Relaxed structures: Co4Ga3Ge

In Co4Ga3Ge, every Co atom was replaced by Fe, Ni, Rh or Ir. Each began in the structure of Co4Ga3Ge, and the atoms and the lattice relaxed within its symmetry.

Ni4Ga3Ge (P4/mmm), relaxed in r2SCAN:
{"group": "P4/mmm", "cell": {"a": 2.894, "c": 11.531}, "sites": [["Ga", "1c", 0.5, 0.5, 0], ["Ga", "2h", 0.5, 0.5, 0.2474], ["Ge", "1d", 0.5, 0.5, 0.5], ["Ni", "2g", 0, 0, 0.1243], ["Ni", "2g", 0, 0, 0.3755]]}

Ni4Ga3Ge (P4/mmm), relaxed in HSE06:
{"group": "P4/mmm", "cell": {"a": 2.901, "c": 11.518}, "sites": [["Ga", "1c", 0.5, 0.5, 0], ["Ga", "2h", 0.5, 0.5, 0.2475], ["Ge", "1d", 0.5, 0.5, 0.5], ["Ni", "2g", 0, 0, 0.1246], ["Ni", "2g", 0, 0, 0.3774]]}

Rh4Ga3Ge (P4/mmm), relaxed in r2SCAN:
{"group": "P4/mmm", "cell": {"a": 2.938, "c": 12.71}, "sites": [["Ga", "1c", 0.5, 0.5, 0], ["Ga", "2h", 0.5, 0.5, 0.2459], ["Ge", "1d", 0.5, 0.5, 0.5], ["Rh", "2g", 0, 0, 0.1229], ["Rh", "2g", 0, 0, 0.3737]]}

Rh4Ga3Ge (P4/mmm), relaxed in HSE06:
{"group": "P4/mmm", "cell": {"a": 2.914, "c": 12.838}, "sites": [["Ga", "1c", 0.5, 0.5, 0], ["Ga", "2h", 0.5, 0.5, 0.246], ["Ge", "1d", 0.5, 0.5, 0.5], ["Rh", "2g", 0, 0, 0.1234], ["Rh", "2g", 0, 0, 0.3756]]}

Ir4Ga3Ge (P4/mmm), unstable to distortion according to a learned potential, relaxed in PBEsol:
{"group": "P4/mmm", "cell": {"a": 3.066, "c": 11.855}, "sites": [["Ga", "1c", 0.5, 0.5, 0], ["Ga", "2h", 0.5, 0.5, 0.2489], ["Ge", "1d", 0.5, 0.5, 0.5], ["Ir", "2g", 0, 0, 0.1253], ["Ir", "2g", 0, 0, 0.376]]}

Ir4Ga3Ge (P4/mmm), unstable to distortion according to a learned potential, relaxed in r2SCAN:
{"group": "P4/mmm", "cell": {"a": 3.075, "c": 11.87}, "sites": [["Ga", "1c", 0.5, 0.5, 0], ["Ga", "2h", 0.5, 0.5, 0.2491], ["Ge", "1d", 0.5, 0.5, 0.5], ["Ir", "2g", 0, 0, 0.1252], ["Ir", "2g", 0, 0, 0.3762]]}

Ir4Ga3Ge (P4/mmm), unstable to distortion according to a learned potential, relaxed in HSE06:
{"group": "P4/mmm", "cell": {"a": 3.069, "c": 11.86}, "sites": [["Ga", "1c", 0.5, 0.5, 0], ["Ga", "2h", 0.5, 0.5, 0.2501], ["Ge", "1d", 0.5, 0.5, 0.5], ["Ir", "2g", 0, 0, 0.1254], ["Ir", "2g", 0, 0, 0.3769]]}

Ir4Ga3Ge (P4/mmm), held on the lattice of Co4Ga3Ge, relaxed in PBEsol:
{"group": "P4/mmm", "cell": {"a": 2.846, "c": 11.438}, "sites": [["Ga", "1c", 0.5, 0.5, 0], ["Ga", "2h", 0.5, 0.5, 0.2476], ["Ge", "1d", 0.5, 0.5, 0.5], ["Ir", "2g", 0, 0, 0.1237], ["Ir", "2g", 0, 0, 0.3731]]}

Ir4Ga3Ge (P4/mmm), held on the lattice of Co4Ga3Ge, relaxed in r2SCAN:
{"group": "P4/mmm", "cell": {"a": 2.859, "c": 11.461}, "sites": [["Ga", "1c", 0.5, 0.5, 0], ["Ga", "2h", 0.5, 0.5, 0.2478], ["Ge", "1d", 0.5, 0.5, 0.5], ["Ir", "2g", 0, 0, 0.1238], ["Ir", "2g", 0, 0, 0.3734]]}

Ir4Ga3Ge (P4/mmm), held on the lattice of Co4Ga3Ge, relaxed in HSE06:
{"group": "P4/mmm", "cell": {"a": 2.871, "c": 11.559}, "sites": [["Ga", "1c", 0.5, 0.5, 0], ["Ga", "2h", 0.5, 0.5, 0.2468], ["Ge", "1d", 0.5, 0.5, 0.5], ["Ir", "2g", 0, 0, 0.123], ["Ir", "2g", 0, 0, 0.3719]]}
